Relaxed structures: Ti3RhZn2

Films of Ti3RhZn2 with (110) faces were cut to different thicknesses. Each has the bulk's composition, and bare surfaces. The in-plane lattice was held at the bulk's, and all atoms relaxed.

Ti3RhZn2 (P4mm), relaxed in r2SCAN+D3(BJ):
{"group": "P4mm", "cell": {"a": 3.123, "c": 9.166}, "sites": [["Rh", "1b", 0.5, 0.5, 0.146], ["Ti", "1a", 0, 0, 0.6567], ["Ti", "1a", 0, 0, 0.9997], ["Ti", "1b", 0.5, 0.5, 0.4742], ["Zn", "1a", 0, 0, 0.305], ["Zn", "1b", 0.5, 0.5, 0.8276]]}

The (110) surface of Ti3RhZn2 (P4mm), 4.4 Å film, relaxed in r2SCAN:
12
Lattice="9.2421 0 0 0 4.4432 0 0 0 15.2057" pbc="T T F"
Zn 6.46 2.222 6.158
Zn 1.48 0 6.464
Ti 9.092 2.222 6.481
Ti 5.087 0 6.733
Rh 7.879 0 6.654
Ti 3.188 2.222 6.74
Ti 3.188 0 8.466
Ti 5.087 2.222 8.472
Rh 7.879 2.222 8.551
Ti 9.092 0 8.725
Zn 1.48 2.222 8.742
Zn 6.46 0 9.048

The (110) surface of Ti3RhZn2 (P4mm), 4.4 Å film, relaxed in PBEsol:
12
Lattice="9.1854 0 0 0 4.4113 0 0 0 15.2057" pbc="T T F"
Zn 6.416 2.206 6.153
Zn 1.482 0 6.481
Ti 9.043 2.206 6.485
Ti 5.045 0 6.74
Rh 7.815 0 6.671
Ti 3.183 2.206 6.735
Ti 3.183 0 8.47
Ti 5.045 2.206 8.466
Rh 7.815 2.206 8.535
Ti 9.043 0 8.721
Zn 1.482 2.206 8.725
Zn 6.416 0 9.052

The (110) surface of Ti3RhZn2 (P4mm), 4.4 Å film, relaxed in r2SCAN+D3(BJ):
12
Lattice="9.1749 0 0 0 4.415 0 0 0 15.2057" pbc="T T F"
Zn 6.405 2.208 6.136
Zn 1.481 0 6.458
Ti 9.032 2.208 6.471
Ti 5.05 0 6.729
Rh 7.813 0 6.656
Ti 3.164 2.208 6.727
Ti 3.164 0 8.478
Ti 5.05 2.208 8.476
Rh 7.813 2.208 8.549
Ti 9.032 0 8.735
Zn 1.481 2.208 8.747
Zn 6.405 0 9.07

The (110) surface of Ti3RhZn2 (P4mm), 6.6 Å film, relaxed in r2SCAN:
18
Lattice="9.2421 0 0 0 4.4432 0 0 0 17.4113" pbc="T T F"
Zn 6.417 2.222 6.207
Ti 9.115 2.222 6.439
Zn 1.586 0 6.477
Ti 4.987 0 6.602
Rh 7.845 0 6.629
Ti 3.168 2.222 6.751
Ti 3.217 0 8.706
Zn 6.483 0 8.706
Ti 9.224 0 8.706
Zn 1.434 2.222 8.706
Ti 5.039 2.222 8.706
Rh 7.931 2.222 8.706
Ti 3.168 2.222 10.66
Ti 4.987 0 10.809
Rh 7.845 0 10.783
Zn 1.586 0 10.935
Ti 9.115 2.222 10.972
Zn 6.417 2.222 11.204

The (110) surface of Ti3RhZn2 (P4mm), 6.6 Å film, relaxed in PBEsol:
18
Lattice="9.1854 0 0 0 4.4113 0 0 0 17.4113" pbc="T T F"
Zn 6.381 2.206 6.252
Zn 1.576 0 6.482
Ti 9.072 2.206 6.452
Ti 4.932 0 6.625
Rh 7.812 0 6.641
Ti 3.156 2.206 6.788
Ti 3.185 0 8.706
Zn 6.438 0 8.706
Ti 9.177 0 8.706
Zn 1.411 2.206 8.706
Ti 5.004 2.206 8.706
Rh 7.878 2.206 8.706
Ti 3.156 2.206 10.624
Ti 4.932 0 10.786
Rh 7.812 0 10.771
Zn 1.576 0 10.929
Ti 9.072 2.206 10.959
Zn 6.381 2.206 11.159

The (110) surface of Ti3RhZn2 (P4mm), 6.6 Å film, relaxed in r2SCAN+D3(BJ):
18
Lattice="9.1749 0 0 0 4.415 0 0 0 17.4113" pbc="T T F"
Zn 6.364 2.208 6.197
Ti 9.055 2.208 6.436
Zn 1.585 0 6.478
Ti 4.94 0 6.573
Rh 7.776 0 6.634
Ti 3.149 2.208 6.738
Ti 3.212 0 8.706
Zn 6.414 0 8.706
Ti 9.161 0 8.706
Zn 1.438 2.208 8.706
Ti 5.005 2.208 8.706
Rh 7.868 2.208 8.706
Ti 3.149 2.208 10.674
Ti 4.94 0 10.839
Rh 7.776 0 10.778
Zn 1.585 0 10.933
Ti 9.055 2.208 10.975
Zn 6.364 2.208 11.215

The (110) surface of Ti3RhZn2 (P4mm), 8.8 Å film, relaxed in r2SCAN:
24
Lattice="9.2421 0 0 0 4.4432 0 0 0 19.617" pbc="T T F"
Zn 6.458 2.222 6.18
Zn 1.555 0 6.449
Ti 9.128 2.222 6.458
Ti 5.014 0 6.592
Ti 3.079 2.222 6.591
Rh 7.774 0 6.687
Ti 4.92 2.222 8.518
Ti 0.002 0 8.681
Ti 3.253 0 8.664
Rh 7.946 2.222 8.661
Zn 6.408 0 8.836
Zn 1.597 2.222 8.769
Zn 1.597 0 10.848
Zn 6.408 2.222 10.781
Ti 0.002 2.222 10.936
Rh 7.946 0 10.956
Ti 3.253 2.222 10.953
Ti 4.92 0 11.099
Rh 7.774 2.222 12.93
Ti 3.079 0 13.026
Ti 5.014 2.222 13.025
Ti 9.128 0 13.159
Zn 1.555 2.222 13.168
Zn 6.458 0 13.437

The (110) surface of Ti3RhZn2 (P4mm), 8.8 Å film, relaxed in PBEsol:
24
Lattice="9.1854 0 0 0 4.4113 0 0 0 19.617" pbc="T T F"
Zn 6.42 2.206 6.228
Zn 1.548 0 6.483
Ti 9.083 2.206 6.474
Ti 4.968 0 6.623
Ti 3.073 2.206 6.622
Rh 7.75 0 6.7
Ti 4.878 2.206 8.528
Ti 0.003 0 8.692
Ti 3.225 0 8.671
Rh 7.888 2.206 8.659
Zn 6.365 0 8.84
Zn 1.581 2.206 8.771
Zn 1.581 0 10.846
Zn 6.365 2.206 10.777
Ti 0.003 2.206 10.925
Ti 3.225 2.206 10.946
Rh 7.888 0 10.958
Ti 4.878 0 11.089
Rh 7.75 2.206 12.917
Ti 3.073 0 12.995
Ti 4.968 2.206 12.994
Ti 9.083 0 13.143
Zn 1.548 2.206 13.134
Zn 6.42 0 13.389

The (110) surface of Ti3RhZn2 (P4mm), 8.8 Å film, relaxed in r2SCAN+D3(BJ):
24
Lattice="9.1749 0 0 0 4.415 0 0 0 19.617" pbc="T T F"
Zn 6.403 2.208 6.165
Zn 1.552 0 6.457
Ti 9.066 2.208 6.458
Ti 4.97 0 6.591
Ti 3.057 2.208 6.586
Rh 7.71 0 6.691
Ti 4.89 2.208 8.518
Ti 0.009 0 8.685
Ti 3.233 0 8.677
Rh 7.883 2.208 8.665
Zn 6.355 0 8.84
Zn 1.591 2.208 8.768
Zn 1.591 0 10.849
Zn 6.355 2.208 10.777
Ti 0.009 2.208 10.932
Ti 3.233 2.208 10.94
Rh 7.883 0 10.952
Ti 4.89 0 11.099
Rh 7.71 2.208 12.926
Ti 3.057 0 13.031
Ti 4.97 2.208 13.026
Ti 9.066 0 13.159
Zn 1.552 2.208 13.16
Zn 6.403 0 13.452
